Relaxed structures: Y2Sc4Ge3O2

The amount of Si in Y2Sc4Ge3O2 was varied, by putting it in place of one Ge atom (9-fold site) in cells of 44 and 22 atoms. In each cell the atoms and the lattice relaxed.

Y2Sc4Ge3O2 (I4/mmm), relaxed in HISS:
{"group": "I4/mmm", "cell": {"a": 4.249, "c": 22.792}, "sites": [["Ge", "2a", 0, 0, 0], ["Ge", "4e", 0, 0, 0.171], ["O", "4e", 0, 0, 0.4105], ["Sc", "8g", 0, 0.5, 0.0788], ["Y", "4e", 0, 0, 0.3047]]}

Y2Sc4Ge3O2 (I4/mmm), relaxed in HSE06:
{"group": "I4/mmm", "cell": {"a": 4.255, "c": 22.854}, "sites": [["Ge", "2a", 0, 0, 0], ["Ge", "4e", 0, 0, 0.1714], ["O", "4e", 0, 0, 0.4102], ["Sc", "8g", 0, 0.5, 0.0789], ["Y", "4e", 0, 0, 0.3048]]}

Si substituting for Ge (9-fold site) in Y2Sc4Ge3O2 (I4/mmm), 8.33% Si, relaxed in r2SCAN:
44
Lattice="-8.5131 0.0001 0 0.0001 -8.5131 0 -2.1283 -2.1283 11.4331" pbc="T T T"
Ge -4.257 -4.256 0.002
Ge 0 -4.256 -0.001
Ge 0 0 0.002
Sc -6.379 -8.513 1.808
Sc -2.134 -8.513 1.807
Sc -8.513 -6.385 1.8
Sc -4.257 -6.391 1.807
Sc -6.385 -4.256 1.801
Sc -2.128 -4.256 1.8
Sc -8.513 -2.128 1.801
Sc -4.257 -2.122 1.808
O -6.386 -6.383 2.069
O -2.127 -6.383 2.068
O -6.386 -2.13 2.069
O -2.127 -2.13 2.068
Ge -8.513 -8.513 3.932
Si -4.256 -8.513 3.909
Ge -8.513 -4.257 3.932
Ge -4.257 -4.257 3.932
Y -6.377 -6.393 4.461
Y -2.136 -6.392 4.46
Y -6.377 -2.121 4.461
Y -2.136 -2.121 4.461
Y -8.513 -8.513 6.971
Y -4.257 -8.513 6.964
Y -8.513 -4.256 6.969
Y -4.257 -4.256 6.971
Ge -6.384 -6.385 7.503
Ge -2.129 -6.385 7.502
Ge -6.384 -2.128 7.503
Ge -2.128 -2.128 7.503
O -8.513 -8.513 9.364
O -4.257 -8.513 9.366
O -8.513 -4.256 9.365
O -4.257 -4.256 9.364
Sc -6.384 -8.514 9.634
Sc -2.129 -8.513 9.631
Sc -8.513 -6.385 9.632
Sc -4.257 -6.386 9.631
Sc -6.385 -4.256 9.635
Sc -2.128 -4.256 9.631
Sc -8.512 -2.128 9.635
Sc -4.258 -2.128 9.634
Ge -6.385 -2.129 11.431

Si substituting for Ge (9-fold site) in Y2Sc4Ge3O2 (I4/mmm), 8.33% Si, relaxed in PBEsol:
44
Lattice="-8.4336 0 -0.0002 0 -8.4336 -0.0002 -2.1082 -2.1082 11.3406" pbc="T T T"
Ge -4.217 -4.217 0.002
Ge 0 -4.217 0
Ge 0 0 0.002
Sc -6.32 -8.434 1.795
Sc -2.114 -8.434 1.795
Sc -8.434 -6.325 1.79
Sc -4.217 -6.331 1.795
Sc -6.325 -4.217 1.79
Sc -2.108 -4.217 1.79
Sc -8.434 -2.109 1.79
Sc -4.217 -2.103 1.796
O -6.326 -6.324 2.052
O -2.107 -6.324 2.052
O -6.326 -2.11 2.052
O -2.107 -2.11 2.052
Ge -8.434 -8.434 3.895
Si -4.217 -8.434 3.873
Ge -8.434 -4.217 3.895
Ge -4.217 -4.217 3.895
Y -6.315 -6.336 4.429
Y -2.119 -6.335 4.429
Y -6.315 -2.098 4.429
Y -2.119 -2.099 4.429
Y -8.435 -8.434 6.91
Y -4.215 -8.432 6.9
Y -8.433 -4.216 6.908
Y -4.217 -4.218 6.91
Ge -6.325 -6.325 7.448
Ge -2.108 -6.324 7.447
Ge -6.325 -2.108 7.447
Ge -2.108 -2.108 7.448
O -8.433 -8.433 9.287
O -4.216 -8.433 9.288
O -8.433 -4.216 9.289
O -4.217 -4.217 9.288
Sc -2.109 -8.434 9.55
Sc -4.217 -6.326 9.55
Sc -6.324 -8.434 9.551
Sc -8.433 -6.325 9.551
Sc -6.325 -4.216 9.553
Sc -2.108 -4.216 9.551
Sc -8.433 -2.108 9.553
Sc -4.217 -2.107 9.551
Ge -6.325 -2.108 11.339

Si substituting for Ge (9-fold site) in Y2Sc4Ge3O2 (I4/mmm), 8.33% Si, relaxed in HISS:
44
Lattice="-8.4958 0 0.0001 0 -8.4958 0.0001 -2.124 -2.124 11.3873" pbc="T T T"
Ge -4.248 -4.248 0.002
Ge 0 -4.248 0
Ge 0 0 0.002
Sc -6.364 -8.496 1.801
Sc -2.132 -8.496 1.801
Sc -8.496 -6.37 1.795
Sc -4.248 -6.38 1.801
Sc -6.373 -4.248 1.796
Sc -2.122 -4.248 1.795
Sc -8.496 -2.125 1.796
Sc -4.248 -2.116 1.801
O -6.373 -6.371 2.042
O -2.123 -6.371 2.041
O -6.373 -2.125 2.042
O -2.123 -2.125 2.042
Ge -8.496 -8.496 3.898
Si -4.248 -8.496 3.876
Ge -8.496 -4.248 3.902
Ge -4.248 -4.248 3.898
Y -6.363 -6.381 4.444
Y -2.133 -6.381 4.443
Y -6.363 -2.115 4.443
Y -2.133 -2.115 4.444
Y -8.495 -8.496 6.942
Y -4.249 -8.497 6.935
Y -8.496 -4.248 6.941
Y -4.248 -4.248 6.941
Ge -6.371 -6.372 7.491
Ge -2.124 -6.372 7.489
Ge -6.371 -2.124 7.488
Ge -2.124 -2.123 7.491
O -8.496 -8.496 9.345
O -4.248 -8.496 9.347
O -8.496 -4.248 9.347
O -4.248 -4.248 9.345
Sc -6.371 -8.499 9.594
Sc -2.125 -8.495 9.591
Sc -8.497 -6.372 9.592
Sc -4.247 -6.373 9.591
Sc -6.372 -4.245 9.595
Sc -2.124 -4.249 9.592
Sc -8.493 -2.124 9.595
Sc -4.251 -2.123 9.594
Ge -6.372 -2.124 11.385

Si substituting for Ge (9-fold site) in Y2Sc4Ge3O2 (I4/mmm), 8.33% Si, relaxed in HSE06:
44
Lattice="-8.507 0 0 0 -8.507 0 -2.1267 -2.1267 11.4163" pbc="T T T"
Ge -4.254 -4.253 0.002
Ge 0 -4.253 0
Ge 0 0 0.002
Sc -6.372 -8.507 1.808
Sc -2.135 -8.507 1.807
Sc -8.507 -6.378 1.801
Sc -4.254 -6.388 1.807
Sc -6.382 -4.254 1.802
Sc -2.125 -4.253 1.801
Sc -8.507 -2.129 1.802
Sc -4.254 -2.119 1.808
O -6.381 -6.379 2.051
O -2.126 -6.379 2.051
O -6.381 -2.128 2.051
O -2.126 -2.128 2.051
Ge -8.507 -8.507 3.916
Si -4.253 -8.507 3.891
Ge -8.507 -4.254 3.918
Ge -4.253 -4.254 3.916
Y -6.371 -6.39 4.455
Y -2.137 -6.39 4.453
Y -6.37 -2.117 4.454
Y -2.137 -2.117 4.455
Y -8.507 -8.507 6.96
Y -4.254 -8.507 6.951
Y -8.507 -4.253 6.959
Y -4.254 -4.253 6.96
Ge -6.38 -6.381 7.503
Ge -2.127 -6.381 7.501
Ge -6.38 -2.126 7.5
Ge -2.127 -2.126 7.503
O -8.507 -8.507 9.365
O -4.254 -8.507 9.366
O -8.507 -4.253 9.367
O -4.254 -4.253 9.365
Sc -6.379 -8.51 9.617
Sc -2.128 -8.506 9.614
Sc -8.509 -6.38 9.615
Sc -4.252 -6.381 9.614
Sc -6.38 -4.251 9.618
Sc -2.127 -4.255 9.615
Sc -8.504 -2.127 9.618
Sc -4.256 -2.126 9.617
Ge -6.38 -2.127 11.414

Si substituting for Ge (9-fold site) in Y2Sc4Ge3O2 (I4/mmm), 16.7% Si, relaxed in r2SCAN:
22
Lattice="-4.2563 4.2563 0 -4.2563 -4.2563 0 2.1281 2.1281 11.4272" pbc="T T T"
Ge 0 0 0.005
Sc -4.256 -2.122 1.808
Sc -6.378 0 1.808
Sc -2.135 0 1.808
Sc -4.256 2.122 1.808
O -2.128 -2.128 2.066
O -2.128 2.128 2.065
Si -4.256 0 3.907
Ge 0 0 3.93
Y -2.128 -2.128 4.457
Y -2.128 2.128 4.457
Y -4.256 0 6.958
Y 0 0 6.967
Ge -2.128 -2.128 7.501
Ge -2.128 2.128 7.5
O -4.256 0 9.363
O 0 0 9.36
Sc -2.129 0.001 9.627
Sc -4.256 2.127 9.627
Sc -0.001 2.129 9.627
Sc -2.127 4.256 9.627
Ge -2.128 2.128 11.425

Si substituting for Ge (9-fold site) in Y2Sc4Ge3O2 (I4/mmm), 16.7% Si, relaxed in PBEsol:
22
Lattice="-4.2168 4.2168 0 -4.2168 -4.2168 0 2.1084 2.1084 11.3325" pbc="T T T"
Ge 0 0 0.005
Sc -4.217 -2.102 1.797
Sc -6.319 0 1.797
Sc -2.114 0 1.797
Sc -4.217 2.102 1.797
O -2.108 -2.108 2.049
O -2.108 2.108 2.049
Si -4.217 0 3.872
Ge 0 0 3.894
Y -2.108 -2.108 4.426
Y -2.108 2.108 4.425
Y -4.217 0 6.894
Y 0 0 6.904
Ge -2.108 -2.108 7.442
Ge -2.108 2.108 7.441
O -4.217 0 9.284
O 0 0 9.282
Sc -2.109 0 9.543
Sc -4.216 2.107 9.543
Sc 0 2.109 9.543
Sc -2.107 4.216 9.543
Ge -2.108 2.108 11.331

Si substituting for Ge (9-fold site) in Y2Sc4Ge3O2 (I4/mmm), 16.7% Si, relaxed in HISS:
22
Lattice="-4.2458 4.2458 0 -4.2457 -4.2457 0 2.1229 2.1229 11.3846" pbc="T T T"
Ge 0 0 0.004
Sc -4.246 -2.115 1.801
Sc -6.361 0 1.801
Sc -2.131 0 1.801
Sc -4.246 2.115 1.801
O -2.123 -2.123 2.036
O -2.123 2.123 2.036
Si -4.246 0 3.873
Ge 0 0 3.894
Y -2.123 -2.123 4.444
Y -2.123 2.123 4.443
Y -4.246 0 6.928
Y 0 0 6.937
Ge -2.123 -2.123 7.495
Ge -2.123 2.123 7.491
O 0 0 9.347
O -4.246 0 9.351
Sc -2.124 0.002 9.591
Sc -4.243 2.122 9.591
Sc -0.002 2.124 9.591
Sc -2.122 4.243 9.591
Ge -2.123 2.123 11.382

Si substituting for Ge (9-fold site) in Y2Sc4Ge3O2 (I4/mmm), 16.7% Si, relaxed in HSE06:
22
Lattice="-4.2521 4.2521 0 -4.252 -4.252 0 2.126 2.126 11.4102" pbc="T T T"
Ge 0 0 0.005
Sc -4.252 -2.118 1.808
Sc -6.37 0 1.808
Sc -2.134 0 1.808
Sc -4.252 2.118 1.808
O -2.126 -2.126 2.046
O -2.126 2.126 2.045
Si -4.252 0 3.888
Ge 0 0 3.91
Y -2.126 -2.126 4.453
Y -2.126 2.126 4.452
Y -4.252 0 6.943
Y 0 0 6.953
Ge -2.126 -2.126 7.504
Ge -2.126 2.126 7.5
O -4.252 0 9.367
O 0 0 9.364
Sc -2.127 0.003 9.611
Sc -4.249 2.125 9.611
Sc -0.003 2.127 9.611
Sc -2.125 4.249 9.611
Ge -2.126 2.126 11.408
